In4NPAs2 (P3m1)

This crystal was modelled from Ga4NPAs2 (P3m1; itself made from GaN by substitution) by replacing Ga by In.

Structure relaxed by r2SCAN in the program VASP. Relaxed separately: PBEsol (VASP) and the machine-learned potential PET-OMAD-S.

Computing times, on virtual CPUs of a shared Intel Xeon server
Method | k-points | One run
r2SCAN (VASP) | 7×7×2 | 3.9 min on 1 CPU
PBEsol (VASP) | 7×7×2 | 2 min on 1 CPU
LAK (VASP) | 7×7×2 | 7.2 min on 1 CPU
MS-PBEl (VASP) | 7×7×2 | 4.1 min on 1 CPU
sX-LDA (VASP) | 4×4×1 | 5.8 min on 4 CPUs
HSE06 (VASP) | 10×10×4 | 45 min on 16 CPUs
PET-OMAD-S | n/a | under 1 s on 1 CPU
One run is the wall time to compute the 8-atom cell from scratch, at fixed geometry with those k-points, plus any analysis of its bands, orbitals and charges, which differs between methods. HSE06 (VASP) takes its exact exchange from every second k-point along each axis.

The formation energy's elemental references include orthorhombic P.

Trigonal, P3m1 (No. 156), with a = 4.091 Å, c = 13.449 Å
N 1a (0, 0, 0.1918)
P 1b (1/3, 2/3, 0.4200)
In 1b (1/3, 2/3, 0.2293), 1a (0, 0, 0.4854), 1b (1/3, 2/3, 0.7580), 1a (0, 0, 0.0307)
As 1b (1/3, 2/3, 0.9531), 1a (0, 0, 0.6818)

Method | Formation energy (eV/atom) | Volume per atom (Å³) | Bulk modulus (GPa)
r2SCAN | −0.150 | 24.37 | n/a
PBEsol | 0.002 | 24.09 | n/a
PET-OMAD-S | 0.000 | 24.13 | 65

It has no band gap in r2SCAN. It has none in HSE06 either.

At 0 K, PET-OMAD-S finds no imaginary vibration in a supercell of 32 atoms.